Relaxed structures: Ba2Bi2O2S3

Biaxial strain was applied to Ba2Bi2O2S3 in the (100) plane. Positive strain is tensile. The atoms and the rest of the lattice relaxed, so that the only stress is the imposed one.

Ba2Bi2O2S3 (C2/m), relaxed in optB88-vdW (CP2K):
{"group": "C2/m", "cell": {"a": 13.86, "b": 4.139, "c": 9.854, "beta": 125.11}, "sites": [["Ba", "4i", 0.0913, 0, 0.388], ["Bi", "4i", 0.1861, 0.5, 0.1278], ["O", "4i", 0.1869, 0.5, 0.3432], ["S", "2a", 0, 0, 0], ["S", "4i", 0.1404, 0.5, 0.7313]]}

Ba2Bi2O2S3 (C2/m), -0.75% biaxial strain in the (100) plane, relaxed in r2SCAN (our DFT code):
{"group": "C2/m", "cell": {"a": 13.729, "b": 4.05, "c": 9.765, "beta": 124.87}, "sites": [["Ba", "4i", 0.0914, 0, 0.3903], ["Bi", "4i", 0.1864, 0.5, 0.1322], ["O", "4i", 0.1859, 0.5, 0.3433], ["S", "2a", 0, 0, 0], ["S", "4i", 0.1426, 0.5, 0.7273]]}

Ba2Bi2O2S3 (C2/m), -0.75% biaxial strain in the (100) plane, relaxed in PBEsol (our DFT code):
{"group": "C2/m", "cell": {"a": 13.564, "b": 4.011, "c": 9.558, "beta": 124.65}, "sites": [["Ba", "4i", 0.0925, 0, 0.3923], ["Bi", "4i", 0.1848, 0.5, 0.1259], ["O", "4i", 0.186, 0.5, 0.3451], ["S", "2a", 0, 0, 0], ["S", "4i", 0.1419, 0.5, 0.7341]]}

Ba2Bi2O2S3 (C2/m), -0.75% biaxial strain in the (100) plane, relaxed in optB88-vdW (CP2K):
{"group": "C2/m", "cell": {"a": 13.892, "b": 4.108, "c": 9.78, "beta": 124.83}, "sites": [["Ba", "4i", 0.0917, 0, 0.3899], ["Bi", "4i", 0.1855, 0.5, 0.1262], ["O", "4i", 0.187, 0.5, 0.3436], ["S", "2a", 0, 0, 0], ["S", "4i", 0.1406, 0.5, 0.7321]]}

Ba2Bi2O2S3 (C2/m), -1.5% biaxial strain in the (100) plane, relaxed in r2SCAN (our DFT code):
{"group": "C2/m", "cell": {"a": 13.758, "b": 4.019, "c": 9.691, "beta": 124.6}, "sites": [["Ba", "4i", 0.0918, 0, 0.392], ["Bi", "4i", 0.1859, 0.5, 0.1303], ["O", "4i", 0.1862, 0.5, 0.3436], ["S", "2a", 0, 0, 0], ["S", "4i", 0.1428, 0.5, 0.7288]]}

Ba2Bi2O2S3 (C2/m), -1.5% biaxial strain in the (100) plane, relaxed in PBEsol (our DFT code):
{"group": "C2/m", "cell": {"a": 13.597, "b": 3.98, "c": 9.486, "beta": 124.37}, "sites": [["Ba", "4i", 0.093, 0, 0.3943], ["Bi", "4i", 0.1843, 0.5, 0.1242], ["O", "4i", 0.1862, 0.5, 0.3455], ["S", "2a", 0, 0, 0], ["S", "4i", 0.1421, 0.5, 0.7349]]}

Ba2Bi2O2S3 (C2/m), -1.5% biaxial strain in the (100) plane, relaxed in optB88-vdW (CP2K):
{"group": "C2/m", "cell": {"a": 13.926, "b": 4.077, "c": 9.706, "beta": 124.56}, "sites": [["Ba", "4i", 0.0921, 0, 0.3919], ["Bi", "4i", 0.1849, 0.5, 0.1247], ["O", "4i", 0.1871, 0.5, 0.3441], ["S", "2a", 0, 0, 0], ["S", "4i", 0.1408, 0.5, 0.733]]}

Ba2Bi2O2S3 (C2/m), -2.25% biaxial strain in the (100) plane, relaxed in r2SCAN (our DFT code):
{"group": "C2/m", "cell": {"a": 13.788, "b": 3.988, "c": 9.617, "beta": 124.32}, "sites": [["Ba", "4i", 0.0922, 0, 0.3937], ["Bi", "4i", 0.1854, 0.5, 0.1286], ["O", "4i", 0.1865, 0.5, 0.344], ["S", "2a", 0, 0, 0], ["S", "4i", 0.1429, 0.5, 0.7303]]}

Ba2Bi2O2S3 (C2/m), -2.25% biaxial strain in the (100) plane, relaxed in PBEsol (our DFT code):
{"group": "C2/m", "cell": {"a": 13.63, "b": 3.95, "c": 9.413, "beta": 124.08}, "sites": [["Ba", "4i", 0.0934, 0, 0.3962], ["Bi", "4i", 0.1838, 0.5, 0.1226], ["O", "4i", 0.1864, 0.5, 0.346], ["S", "2a", 0, 0, 0], ["S", "4i", 0.1424, 0.5, 0.7359]]}

Ba2Bi2O2S3 (C2/m), -2.25% biaxial strain in the (100) plane, relaxed in optB88-vdW (CP2K):
{"group": "C2/m", "cell": {"a": 13.961, "b": 4.046, "c": 9.632, "beta": 124.28}, "sites": [["Ba", "4i", 0.0925, 0, 0.3937], ["Bi", "4i", 0.1844, 0.5, 0.1232], ["O", "4i", 0.1873, 0.5, 0.3447], ["S", "2a", 0, 0, 0], ["S", "4i", 0.1411, 0.5, 0.7339]]}

Ba2Bi2O2S3 (C2/m), -2.25% biaxial strain in the (100) plane, other dimensions held, relaxed in r2SCAN (our DFT code):
{"group": "C2/m", "cell": {"a": 13.599, "b": 3.988, "c": 9.617, "beta": 124.52}, "sites": [["Ba", "4i", 0.0912, 0, 0.3926], ["Bi", "4i", 0.1858, 0.5, 0.128], ["O", "4i", 0.1862, 0.5, 0.3428], ["S", "2a", 0, 0, 0], ["S", "4i", 0.1411, 0.5, 0.7291]]}

Ba2Bi2O2S3 (C2/m), -2.25% biaxial strain in the (100) plane, other dimensions held, relaxed in PBEsol (our DFT code):
{"group": "C2/m", "cell": {"a": 13.433, "b": 3.95, "c": 9.414, "beta": 124.33}, "sites": [["Ba", "4i", 0.0921, 0, 0.3949], ["Bi", "4i", 0.1843, 0.5, 0.1222], ["O", "4i", 0.1859, 0.5, 0.3447], ["S", "2a", 0, 0, 0], ["S", "4i", 0.1403, 0.5, 0.7342]]}

Ba2Bi2O2S3 (C2/m), -2.25% biaxial strain in the (100) plane, other dimensions held, relaxed in optB88-vdW (CP2K):
{"group": "C2/m", "cell": {"a": 13.757, "b": 4.046, "c": 9.632, "beta": 124.49}, "sites": [["Ba", "4i", 0.0914, 0, 0.3925], ["Bi", "4i", 0.1848, 0.5, 0.1225], ["O", "4i", 0.1868, 0.5, 0.3431], ["S", "2a", 0, 0, 0], ["S", "4i", 0.1395, 0.5, 0.7328]]}
